Relaxed structures: Sc3InAl2N6

One point defect at a time was put into Sc3InAl2N6: In vacancy; Al-on-In antisite; N interstitial. The perfect cell has 48 atoms. Its lattice was held, and the atoms relaxed.

A neutral Al-on-In antisite in Sc3InAl2N6 (P4mm), 48-atom cell, relaxed in PBE:
{"group": "I4mm", "cell": {"a": 6.307, "c": 26.342}, "sites": [["Al", "2a", 0, 0, 0.1679], ["Al", "2a", 0, 0, 0.4916], ["Al", "2a", 0, 0, 0.6675], ["Al", "4b", 0, 0.5, 0.1679], ["Al", "8c", 0.2473, 0.2473, 0.4155], ["In", "2a", 0, 0, 0.9993], ["In", "4b", 0, 0.5, 0.4993], ["N", "2a", 0, 0, 0.0871], ["N", "2a", 0, 0, 0.247], ["N", "2a", 0, 0, 0.4171], ["N", "2a", 0, 0, 0.5897], ["N", "2a", 0, 0, 0.7459], ["N", "2a", 0, 0, 0.9167], ["N", "4b", 0, 0.5, 0.0906], ["N", "4b", 0, 0.5, 0.2462], ["N", "4b", 0, 0.5, 0.415], ["N", "8c", 0.2341, 0.2341, 0.4942], ["N", "8c", 0.2477, 0.2477, 0.1671], ["N", "8c", 0.2499, 0.2499, 0.3364], ["Sc", "2a", 0, 0, 0.3353], ["Sc", "2a", 0, 0, 0.8359], ["Sc", "4b", 0, 0.5, 0.3352], ["Sc", "8c", 0.2472, 0.2472, 0.5864], ["Sc", "8c", 0.2499, 0.2499, 0.248]]}

A neutral N interstitial in Sc3InAl2N6 (P4mm), 48-atom cell, spin-polarized, relaxed in PBE:
{"group": "Imm2", "cell": {"a": 6.307, "b": 6.307, "c": 26.342}, "sites": [["Al", "4c", 0.2463, 0.5, 0.9103], ["Al", "4c", 0.2496, 0, 0.9103], ["Al", "4d", 0, 0.2277, 0.171], ["Al", "4d", 0, 0.2404, 0.671], ["In", "4d", 0, 0.2445, 0.4943], ["In", "4d", 0, 0.2509, 0.9953], ["N", "2a", 0, 0, 0.5656], ["N", "4c", 0.2388, 0, 0.6702], ["N", "4c", 0.2415, 0, 0.1684], ["N", "4c", 0.2439, 0.5, 0.9837], ["N", "4c", 0.2476, 0.5, 0.4982], ["N", "4c", 0.2495, 0.5, 0.835], ["N", "4c", 0.2496, 0.5, 0.3328], ["N", "4d", 0, 0.2338, 0.9117], ["N", "4d", 0, 0.2431, 0.0924], ["N", "4d", 0, 0.249, 0.2465], ["N", "4d", 0, 0.252, 0.7467], ["N", "4d", 0, 0.2539, 0.5949], ["N", "4d", 0, 0.2639, 0.4117], ["Sc", "4c", 0.2195, 0.5, 0.0943], ["Sc", "4c", 0.2469, 0, 0.0862], ["Sc", "4c", 0.2478, 0.5, 0.749], ["Sc", "4c", 0.2479, 0.5, 0.2493], ["Sc", "4d", 0, 0.248, 0.8327], ["Sc", "4d", 0, 0.2508, 0.3329]]}
